Relaxed structures: MgZnO2

In MgZnO2, every Mg atom was replaced by Ca, Cu, Cd or Sn. Each began in the structure of MgZnO2, and the atoms and the lattice relaxed within its symmetry.

MgZnO2 (P-4m2), relaxed in LDA (GPAW):
{"group": "P-4m2", "cell": {"a": 3.193, "c": 8.909}, "sites": [["Mg", "2g", 0, 0.5, 0.1271], ["O", "1b", 0.5, 0.5, 0], ["O", "1c", 0.5, 0.5, 0.5], ["O", "2e", 0, 0, 0.2516], ["Zn", "2g", 0, 0.5, 0.6241]]}

CaZnO2 (P-4m2), relaxed in LDA (GPAW):
{"group": "P-4m2", "cell": {"a": 3.456, "c": 9.149}, "sites": [["Ca", "2g", 0, 0.5, 0.1499], ["O", "1b", 0.5, 0.5, 0], ["O", "1c", 0.5, 0.5, 0.5], ["O", "2e", 0, 0, 0.2955], ["Zn", "2g", 0, 0.5, 0.601]]}

CuZnO2 (P-4m2), relaxed in LDA (GPAW) (doubtful):
{"group": "P-4m2", "cell": {"a": 3.156, "c": 8.8}, "sites": [["Cu", "2g", 0, 0.5, 0.1206], ["O", "1b", 0.5, 0.5, 0], ["O", "1c", 0.5, 0.5, 0.5], ["O", "2e", 0, 0, 0.2475], ["Zn", "2g", 0, 0.5, 0.6278]]}

SnZnO2 (P-4m2), unstable to distortion according to a learned potential, relaxed in LDA (GPAW):
{"group": "P-4m2", "cell": {"a": 3.256, "c": 10.657}, "sites": [["O", "1b", 0.5, 0.5, 0], ["O", "1c", 0.5, 0.5, 0.5], ["O", "2e", 0, 0, 0.2999], ["Sn", "2g", 0, 0.5, 0.1536], ["Zn", "2g", 0, 0.5, 0.6001]]}

CdZnO2 (P-4m2), held on the lattice of MgZnO2, relaxed in LDA (GPAW):
{"group": "P-4m2", "cell": {"a": 3.193, "c": 8.91}, "sites": [["Cd", "2g", 0, 0.5, 0.1442], ["O", "1b", 0.5, 0.5, 0], ["O", "1c", 0.5, 0.5, 0.5], ["O", "2e", 0, 0, 0.2894], ["Zn", "2g", 0, 0.5, 0.6054]]}
